Relaxed structures: HfCo5

In HfCo5, every Co atom was replaced by Fe or Ni. Each began in the structure of HfCo5, and the atoms and the lattice relaxed within its symmetry.

HfFe5 (Cmmm), spin-polarized, relaxed in PBEsol:
{"group": "Cmmm", "cell": {"a": 4.066, "b": 8.993, "c": 4.033}, "sites": [["Fe", "2c", 0, 0.5, 0.5], ["Fe", "4i", 0, 0.3256, 0], ["Fe", "4j", 0, 0.178, 0.5], ["Hf", "2a", 0, 0, 0]]}

HfFe5 (Cmmm), spin-polarized, relaxed in HSE06:
{"group": "Cmmm", "cell": {"a": 4.371, "b": 9.353, "c": 4.161}, "sites": [["Fe", "2c", 0, 0.5, 0.5], ["Fe", "4i", 0, 0.3251, 0], ["Fe", "4j", 0, 0.1823, 0.5], ["Hf", "2a", 0, 0, 0]]}
